GdPdPb2 (Cmcm)

The starting structure is that of CeRhSn2 (Cmcm), with Ce replaced by Gd, Rh replaced by Pd, and Sn replaced by Pb.

Method
VASP relaxed the atoms and the lattice in PBE+U, with PBE PAW potentials (Pd, Gd, Pb_d), a 520 eV cutoff, Gaussian smearing of 0.1 eV, U = 6 eV on Gd f and 6×6×3 k-points along the computed cell's own vectors. The spins are collinear and spin–orbit coupling is left out, so no moment has an orbital part. An atom's moment is the part within a sphere round it, so the atoms' moments needn't add up to the cell's. In a test, a search of spin orders like the one below ended with antiparallel spins for three in four known antiferromagnets, and with parallel ones for seven in eight ferromagnets.

Computing times, on virtual CPUs of a shared server
Method | k-points | Work | Runs | Total CPU time
PBE+U (VASP) | 6×6×3 | 1 cell of 16 atoms, relaxed | 9 | 45 h
A total includes any relaxation, mostly from another method's geometry, and further runs for band edges, spin states, other properties or references, whose cells and meshes can differ.

The PBE+U formation energy is against the pure elements, each relaxed by the same method, and has no fitted corrections. In a test on known compounds, such values lay typically 0.05 eV per atom from measured enthalpies, and over 0.18 in one case of ten. It doesn't show whether the crystal is stable against other compounds.

Results
Net spin moment of the 16-atom cell: PBE+U gives 0.05 μB
Formation energy: PBE+U gives −0.392 eV/atom
Volume: PBE+U gives 26.27 Å³ per atom

In PBE+U the state given has antiparallel spins that cancel, and no gap or one of under 0.1 eV. Its spins started with sizes of 7 μB on Gd. The crystal was first relaxed from a start with parallel spins, and two other patterns of signs were then tried at that geometry. The lower lay 4 meV per atom of Gd below the first state, so it was relaxed in its turn and is the one given. The first had parallel spins, with a net moment of 29.01 μB for this cell. So small a difference leaves the true order open. The relaxation kept the symmetry of the atoms and their starting spins. Any distortions of under 0.02 Å were then averaged out.

Structure
The crystal is orthorhombic, Cmcm (No. 63), with a = 4.255 Å, b = 19.453 Å, c = 10.154 Å. These and the sites are of the conventional cell, and the computed one has 16 atoms.

Element | Site | Position | Spin moment in PBE+U (μB)
Pd | 8f | 0, 0.1287, 0.0261 | 0.01
Gd | 4c | 0, 0.6756, 1/4 | 6.95
Gd | 4b | 0, 1/2, 0 | −6.95
Pb | 8f | 0, 0.2924, 0.0896 | 0.00
Pb | 4c | 0, 0.1021, 3/4 | 0.00
Pb | 4c | 0, 0.0506, 1/4 | 0.01